Relaxed structures: SrCd2As2

Biaxial strain was applied to SrCd2As2 in the (0001) plane. Positive strain is tensile. Indices refer to the conventional cell of the ordered crystal (P-3m1). The atoms and the rest of the lattice relaxed, so that the only stress is the imposed one.

SrCd2As2 (P-3m1), -2.4% biaxial strain in the (0001) plane, relaxed in PBEsol (VASP):
{"group": "P-3m1", "cell": {"a": 4.335, "c": 7.464}, "sites": [["As", "2d", "1/3", "2/3", 0.2485], ["Cd", "2d", "1/3", "2/3", 0.6285], ["Sr", "1a", 0, 0, 0]]}

SrCd2As2 (P-3m1), -1.2% biaxial strain in the (0001) plane, relaxed in PBEsol (VASP):
{"group": "P-3m1", "cell": {"a": 4.388, "c": 7.399}, "sites": [["As", "2d", "1/3", "2/3", 0.2485], ["Cd", "2d", "1/3", "2/3", 0.6304], ["Sr", "1a", 0, 0, 0]]}

SrCd2As2 (P-3m1), +1.2% biaxial strain in the (0001) plane, relaxed in PBEsol (VASP):
{"group": "P-3m1", "cell": {"a": 4.495, "c": 7.275}, "sites": [["As", "2d", "1/3", "2/3", 0.2483], ["Cd", "2d", "1/3", "2/3", 0.6337], ["Sr", "1a", 0, 0, 0]]}

SrCd2As2 (P-3m1), +2.4% biaxial strain in the (0001) plane, relaxed in PBEsol (VASP):
{"group": "P-3m1", "cell": {"a": 4.548, "c": 7.213}, "sites": [["As", "2d", "1/3", "2/3", 0.2481], ["Cd", "2d", "1/3", "2/3", 0.6353], ["Sr", "1a", 0, 0, 0]]}

SrCd2As2 (P-3m1), +2.4% biaxial strain in the (0001) plane, other dimensions held, relaxed in PBEsol (VASP):
{"group": "P-3m1", "cell": {"a": 4.548, "c": 7.337}, "sites": [["As", "2d", "1/3", "2/3", 0.2502], ["Cd", "2d", "1/3", "2/3", 0.6338], ["Sr", "1a", 0, 0, 0]]}
